Relaxed structures: K2ZrO3

One point defect at a time was put into K2ZrO3: O vacancy (next to 2 Zr); O interstitial; He interstitial. The perfect cell has 24 atoms. Its lattice was held, and the atoms relaxed.

K2ZrO3 (Pnma), relaxed in r2SCAN (VASP):
{"group": "Pnma", "cell": {"a": 5.884, "b": 10.451, "c": 6.956}, "sites": [["K", "8d", 0.2334, 0.5856, 0.613], ["O", "4c", 0.1588, 0.25, 0.3895], ["O", "8d", 0.0138, 0.6213, 0.2292], ["Zr", "4c", 0.2237, 0.25, 0.6583]]}

K2ZrO3 (Pnma), relaxed in PBEsol (VASP):
{"group": "Pnma", "cell": {"a": 5.856, "b": 10.412, "c": 6.916}, "sites": [["K", "8d", 0.234, 0.5858, 0.6132], ["O", "4c", 0.155, 0.25, 0.388], ["O", "8d", 0.0161, 0.6211, 0.229], ["Zr", "4c", 0.221, 0.25, 0.6582]]}

A neutral O vacancy (next to 2 Zr) in K2ZrO3 (Pnma), 24-atom cell, relaxed in r2SCAN (VASP):
23
Lattice="-5.8837 0 0 0 0 -6.9556 0 -10.4506 0" pbc="T T T"
O -2.02 -2.567 -6.182
K -4.356 -0.932 -6.152
K -4.242 -4.355 -6.099
Zr -4.253 -7.861 -5.859
O -5.799 -9.203 -5.364
O -5.792 -6.52 -5.359
O -2.857 -9.199 -5.074
O -2.853 -6.518 -5.074
Zr -1.308 -7.857 -4.577
K -1.371 -4.342 -4.368
O -4.988 -2.673 -4.229
K -1.381 -0.895 -4.249
K -4.511 -9.525 -2.691
O -0.928 -7.85 -2.707
K -4.451 -6.143 -2.729
Zr -4.551 -2.552 -2.391
O -3.03 -3.912 -1.863
O -3.034 -1.194 -1.869
O -0.097 -1.27 -1.624
Zr -1.67 -2.543 -1.087
K -1.566 -9.541 -0.774
O -3.862 -7.84 -0.772
K -1.588 -6.156 -0.783

A neutral O vacancy (next to 2 Zr) in K2ZrO3 (Pnma), 24-atom cell, relaxed in PBEsol (VASP):
23
Lattice="-5.8561 0 0 0 0 -6.9158 0 -10.4124 0" pbc="T T T"
K -4.239 -4.341 -6.072
O -2.029 -2.564 -6.135
K -4.34 -0.931 -6.11
Zr -4.219 -7.831 -5.828
O -5.759 -9.173 -5.338
O -5.755 -6.495 -5.331
O -2.83 -9.17 -5.05
O -2.83 -6.494 -5.038
Zr -1.289 -7.83 -4.552
K -1.369 -4.329 -4.339
O -4.983 -2.67 -4.213
K -1.38 -0.895 -4.228
K -4.483 -9.48 -2.676
O -0.903 -7.829 -2.683
K -4.434 -6.115 -2.715
Zr -4.539 -2.536 -2.381
O -3.028 -1.184 -1.858
O -3.035 -3.894 -1.847
O -0.106 -1.273 -1.606
Zr -1.682 -2.531 -1.077
K -1.555 -9.502 -0.768
O -3.823 -7.804 -0.779
K -1.568 -6.134 -0.781

A neutral O interstitial in K2ZrO3 (Pnma), 24-atom cell, relaxed in r2SCAN (VASP):
25
Lattice="-5.8837 0 0 0 0 -6.9556 0 -10.4506 0" pbc="T T T"
O -1.324 -1.679 -6.256
K -4.357 -4.404 -6.227
O -2.292 -2.821 -6.146
K -4.401 -0.932 -6.089
Zr -4.268 -7.801 -5.811
O -5.818 -9.131 -5.338
O -5.809 -6.453 -5.298
O -2.885 -9.13 -5.019
O -2.868 -6.451 -5.024
Zr -1.328 -7.793 -4.536
O -4.881 -2.789 -4.261
K -1.357 -4.321 -4.198
K -1.369 -0.632 -4.007
O -0.95 -7.856 -2.665
K -4.499 -6.089 -2.691
K -4.484 -9.499 -2.627
Zr -4.522 -2.638 -2.408
O -2.975 -1.277 -1.957
O -2.989 -3.959 -1.841
O -0.048 -1.248 -1.784
O -0.076 -3.923 -1.561
Zr -1.575 -2.558 -1.142
K -1.577 -6.113 -0.76
K -1.558 -9.593 -0.66
O -3.881 -7.772 -0.726

A neutral O interstitial in K2ZrO3 (Pnma), 24-atom cell, relaxed in PBEsol (VASP):
25
Lattice="-5.8561 0 0 0 0 -6.9158 0 -10.4124 0" pbc="T T T"
K -4.359 -4.388 -6.189
O -1.4 -1.668 -6.21
O -2.315 -2.841 -6.13
K -4.356 -0.927 -6.052
Zr -4.234 -7.773 -5.774
O -5.779 -9.099 -5.308
O -5.771 -6.427 -5.266
O -2.858 -9.098 -4.984
O -2.846 -6.425 -4.989
Zr -1.309 -7.764 -4.507
K -1.361 -4.304 -4.175
O -4.896 -2.759 -4.248
K -1.325 -0.619 -3.973
K -4.477 -6.071 -2.673
K -4.446 -9.464 -2.606
O -0.927 -7.831 -2.637
Zr -4.508 -2.627 -2.399
O -2.956 -1.272 -1.975
O -2.981 -3.949 -1.851
O -0.039 -1.238 -1.744
O -0.081 -3.912 -1.558
Zr -1.577 -2.552 -1.141
K -1.573 -6.091 -0.759
O -3.843 -7.744 -0.727
K -1.539 -9.56 -0.646

A neutral He interstitial in K2ZrO3 (Pnma), 24-atom cell, relaxed in r2SCAN (VASP):
25
Lattice="-5.8837 0 0 0 0 -6.9556 0 -10.4506 0" pbc="T T T"
K -4.304 -4.321 -6.153
O -2.009 -2.613 -6.17
K -4.304 -0.904 -6.153
Zr -4.235 -7.838 -5.86
O -5.779 -9.179 -5.373
O -5.779 -6.497 -5.373
O -2.839 -9.183 -5.075
O -2.839 -6.493 -5.075
Zr -1.296 -7.838 -4.589
K -1.248 -4.411 -4.299
K -1.248 -0.814 -4.299
O -5.064 -2.613 -4.207
He -2.675 -2.613 -3.924
K -4.495 -9.555 -2.675
O -0.913 -7.838 -2.72
K -4.495 -6.121 -2.675
Zr -4.644 -2.613 -2.338
O -3.107 -3.965 -1.804
O -3.107 -1.26 -1.804
O -0.144 -3.963 -1.582
O -0.144 -1.262 -1.582
Zr -1.691 -2.613 -1.086
K -1.573 -9.557 -0.793
O -3.85 -7.838 -0.773
K -1.573 -6.119 -0.793

A neutral He interstitial in K2ZrO3 (Pnma), 24-atom cell, relaxed in PBEsol (VASP):
25
Lattice="-5.8561 0 0 0 0 -6.9158 0 -10.4124 0" pbc="T T T"
K -4.28 -4.305 -6.118
O -2.012 -2.603 -6.122
K -4.28 -0.901 -6.118
Zr -4.197 -7.809 -5.827
O -5.736 -9.148 -5.343
O -5.736 -6.471 -5.343
O -2.81 -9.151 -5.045
O -2.81 -6.467 -5.045
Zr -1.272 -7.809 -4.562
K -1.236 -4.392 -4.289
K -1.236 -0.814 -4.289
O -5.043 -2.603 -4.196
He -2.659 -2.603 -3.883
K -4.47 -9.519 -2.658
O -0.885 -7.809 -2.694
K -4.47 -6.1 -2.658
Zr -4.646 -2.603 -2.322
O -3.122 -3.954 -1.777
O -3.122 -1.253 -1.777
O -0.172 -3.952 -1.584
O -0.172 -1.254 -1.584
Zr -1.707 -2.603 -1.079
K -1.563 -9.52 -0.792
O -3.808 -7.809 -0.778
K -1.563 -6.099 -0.792
